Relaxed structures: Hf2GaC

A uniaxial stress strained Hf2GaC along [11-20]. Positive strain is tensile. Indices refer to the conventional cell of the ordered crystal (R-3m). The atoms and the rest of the lattice relaxed, so that the only stress is the imposed one.

Hf2GaC (R-3m), relaxed in HISS:
{"group": "R-3m", "cell": {"a": 3.271, "c": 20.848}, "sites": [["C", "3b", 0, 0, 0.5], ["Ga", "3a", 0, 0, 0], ["Hf", "6c", 0, 0, 0.2263]]}

Hf2GaC (R-3m), -1.5% uniaxial strain along [11-20], relaxed in r2SCAN:
{"group": "C2/m", "cell": {"a": 5.698, "b": 3.23, "c": 7.193, "beta": 104.94}, "sites": [["C", "2d", 0, 0.5, 0.5], ["Ga", "2a", 0, 0, 0], ["Hf", "4i", 0.2257, 0, 0.6805]]}

Hf2GaC (R-3m), -1.5% uniaxial strain along [11-20], relaxed in PBEsol:
{"group": "C2/m", "cell": {"a": 5.654, "b": 3.204, "c": 7.173, "beta": 104.8}, "sites": [["C", "2d", 0, 0.5, 0.5], ["Ga", "2a", 0, 0, 0], ["Hf", "4i", 0.2256, 0, 0.6801]]}

Hf2GaC (R-3m), -1.5% uniaxial strain along [11-20], relaxed in HSE06:
{"group": "C2/m", "cell": {"a": 5.701, "b": 3.23, "c": 7.24, "beta": 104.73}, "sites": [["C", "2d", 0, 0.5, 0.5], ["Ga", "2a", 0, 0, 0], ["Hf", "4i", 0.2245, 0, 0.6785]]}

Hf2GaC (R-3m), -1.5% uniaxial strain along [11-20], relaxed in HISS:
{"group": "C2/m", "cell": {"a": 5.686, "b": 3.222, "c": 7.209, "beta": 104.79}, "sites": [["C", "2d", 0, 0.5, 0.5], ["Ga", "2a", 0, 0, 0], ["Hf", "4i", 0.2247, 0, 0.6791]]}

Hf2GaC (R-3m), -0.75% uniaxial strain along [11-20], relaxed in r2SCAN:
{"group": "C2/m", "cell": {"a": 5.688, "b": 3.254, "c": 7.186, "beta": 105.11}, "sites": [["C", "2d", 0, 0.5, 0.5], ["Ga", "2a", 0, 0, 0], ["Hf", "4i", 0.2263, 0, 0.6805]]}

Hf2GaC (R-3m), -0.75% uniaxial strain along [11-20], relaxed in PBEsol:
{"group": "C2/m", "cell": {"a": 5.644, "b": 3.229, "c": 7.166, "beta": 105.01}, "sites": [["C", "2d", 0, 0.5, 0.5], ["Ga", "2a", 0, 0, 0], ["Hf", "4i", 0.2261, 0, 0.6801]]}

Hf2GaC (R-3m), -0.75% uniaxial strain along [11-20], relaxed in HSE06:
{"group": "C2/m", "cell": {"a": 5.69, "b": 3.254, "c": 7.237, "beta": 104.94}, "sites": [["C", "2d", 0, 0.5, 0.5], ["Ga", "2a", 0, 0, 0], ["Hf", "4i", 0.2253, 0, 0.6785]]}

Hf2GaC (R-3m), -0.75% uniaxial strain along [11-20], relaxed in HISS:
{"group": "C2/m", "cell": {"a": 5.676, "b": 3.247, "c": 7.205, "beta": 105.0}, "sites": [["C", "2d", 0, 0.5, 0.5], ["Ga", "2a", 0, 0, 0], ["Hf", "4i", 0.2256, 0, 0.679]]}

Hf2GaC (R-3m), +0.75% uniaxial strain along [11-20], relaxed in r2SCAN:
{"group": "C2/m", "cell": {"a": 5.67, "b": 3.303, "c": 7.174, "beta": 105.45}, "sites": [["C", "2d", 0, 0.5, 0.5], ["Ga", "2a", 0, 0, 0], ["Hf", "4i", 0.2274, 0, 0.6805]]}

Hf2GaC (R-3m), +0.75% uniaxial strain along [11-20], relaxed in PBEsol:
{"group": "C2/m", "cell": {"a": 5.625, "b": 3.277, "c": 7.154, "beta": 105.4}, "sites": [["C", "2d", 0, 0.5, 0.5], ["Ga", "2a", 0, 0, 0], ["Hf", "4i", 0.2272, 0, 0.6801]]}

Hf2GaC (R-3m), +0.75% uniaxial strain along [11-20], relaxed in HSE06:
{"group": "C2/m", "cell": {"a": 5.667, "b": 3.303, "c": 7.231, "beta": 105.41}, "sites": [["C", "2d", 0, 0.5, 0.5], ["Ga", "2a", 0, 0, 0], ["Hf", "4i", 0.2271, 0, 0.6785]]}

Hf2GaC (R-3m), +0.75% uniaxial strain along [11-20], relaxed in HISS:
{"group": "C2/m", "cell": {"a": 5.655, "b": 3.296, "c": 7.198, "beta": 105.42}, "sites": [["C", "2d", 0, 0.5, 0.5], ["Ga", "2a", 0, 0, 0], ["Hf", "4i", 0.2272, 0, 0.6791]]}

Hf2GaC (R-3m), +1.5% uniaxial strain along [11-20], relaxed in r2SCAN:
{"group": "C2/m", "cell": {"a": 5.661, "b": 3.328, "c": 7.167, "beta": 105.62}, "sites": [["C", "2d", 0, 0.5, 0.5], ["Ga", "2a", 0, 0, 0], ["Hf", "4i", 0.228, 0, 0.6806]]}

Hf2GaC (R-3m), +1.5% uniaxial strain along [11-20], relaxed in PBEsol:
{"group": "C2/m", "cell": {"a": 5.615, "b": 3.302, "c": 7.149, "beta": 105.6}, "sites": [["C", "2d", 0, 0.5, 0.5], ["Ga", "2a", 0, 0, 0], ["Hf", "4i", 0.2278, 0, 0.6801]]}

Hf2GaC (R-3m), +1.5% uniaxial strain along [11-20], relaxed in HSE06:
{"group": "C2/m", "cell": {"a": 5.655, "b": 3.328, "c": 7.229, "beta": 105.65}, "sites": [["C", "2d", 0, 0.5, 0.5], ["Ga", "2a", 0, 0, 0], ["Hf", "4i", 0.228, 0, 0.6785]]}

Hf2GaC (R-3m), +1.5% uniaxial strain along [11-20], relaxed in HISS:
{"group": "C2/m", "cell": {"a": 5.644, "b": 3.32, "c": 7.194, "beta": 105.64}, "sites": [["C", "2d", 0, 0.5, 0.5], ["Ga", "2a", 0, 0, 0], ["Hf", "4i", 0.2281, 0, 0.6791]]}

Hf2GaC (R-3m), +1.5% uniaxial strain along [11-20], other dimensions held, relaxed in r2SCAN:
{"group": "C2/m", "cell": {"a": 5.679, "b": 3.328, "c": 7.181, "beta": 105.28}, "sites": [["C", "2d", 0, 0.5, 0.5], ["Ga", "2a", 0, 0, 0], ["Hf", "4i", 0.2268, 0, 0.68]]}

Hf2GaC (R-3m), +1.5% uniaxial strain along [11-20], other dimensions held, relaxed in PBEsol:
{"group": "C2/m", "cell": {"a": 5.634, "b": 3.302, "c": 7.16, "beta": 105.21}, "sites": [["C", "2d", 0, 0.5, 0.5], ["Ga", "2a", 0, 0, 0], ["Hf", "4i", 0.2265, 0, 0.6795]]}

Hf2GaC (R-3m), +1.5% uniaxial strain along [11-20], other dimensions held, relaxed in HSE06:
{"group": "C2/m", "cell": {"a": 5.679, "b": 3.328, "c": 7.233, "beta": 105.17}, "sites": [["C", "2d", 0, 0.5, 0.5], ["Ga", "2a", 0, 0, 0], ["Hf", "4i", 0.2262, 0, 0.6779]]}

Hf2GaC (R-3m), +1.5% uniaxial strain along [11-20], other dimensions held, relaxed in HISS:
{"group": "C2/m", "cell": {"a": 5.666, "b": 3.32, "c": 7.201, "beta": 105.21}, "sites": [["C", "2d", 0, 0.5, 0.5], ["Ga", "2a", 0, 0, 0], ["Hf", "4i", 0.2264, 0, 0.6785]]}
